Crystal record: Sc3AgAu2Al3 (P31c)

Sc3AgAu2Al3 was built from ScAuAl (P-62c) by replacing 33.3% of the Au by Ag in an ordered pattern.

How was it computed?
Structure relaxed by r2SCAN in our DFT code. Relaxed separately: the hybrid HSE06 (our DFT code), PBEsol (our DFT code) and the machine-learned potential PET-OMAD-S.

Computing times, on virtual CPUs of a shared AMD EPYC server
Method | k-points | One run
r2SCAN (our DFT code) | 5×5×4 | 87 s on 1 CPU
PBEsol (our DFT code) | 5×5×4 | 49 s on 1 CPU
rMS-RPBEl (VASP) | 5×5×4 | not given
r2SCAN+D3(BJ)-ATM (our DFT code) | 5×5×4 | 62 s on 1 CPU
HSE06 (our DFT code) | 5×5×4 | 2.2 min on 8 CPUs
HISS (our DFT code) | 5×5×4 | 2 min on 8 CPUs
PET-OMAD-S | n/a | under 1 s on 1 CPU
One run is the wall time to compute the 18-atom cell from scratch, at fixed geometry with those k-points, plus any analysis of its bands, orbitals and charges, which differs between methods.

HSE06 tends to make a metal's bands too wide and its moments too large, so a GGA is often nearer to measurement. The density of states is a broadened average over interpolated bands, and can be 20% or more from the value at the Fermi level itself.

Where are the atoms?
data_Sc3AgAu2Al3
_symmetry_space_group_name_H-M 'P31c'
_symmetry_Int_Tables_number 159
_cell_length_a 7.334
_cell_length_b 7.334
_cell_length_c 7.129
_cell_angle_alpha 90
_cell_angle_beta 90
_cell_angle_gamma 120
loop_
_atom_site_label
_atom_site_fract_x
_atom_site_fract_y
_atom_site_fract_z
Al1 0.2657 0.2638 0.4988
Sc1 0.014 0.4056 0.2503
Au1 0 0 0.2489
Ag1 0.6667 0.3333 0.0244
Au2 0.6667 0.3333 0.4796

What does the calculation predict?
Method | Formation energy (eV/atom) | Volume per atom (Å³) | Bulk modulus (GPa) | Density of states within 0.4 eV of E_F (states/eV per atom)
r2SCAN | −0.687 | 18.45 | n/a | 0.36
HSE06 | −0.692 | 18.50 | n/a | 0.24
PBEsol | −0.673 | 18.09 | n/a | 0.41
PET-OMAD-S | −0.657 | 18.15 | 100 | n/a

It has no band gap in r2SCAN, and the states at the Fermi level are mainly Sc d and Al p. It has none in HSE06 or HISS either.

What is known of its stability?
At 0 K, PET-OMAD-S finds no imaginary vibration at the zone centre.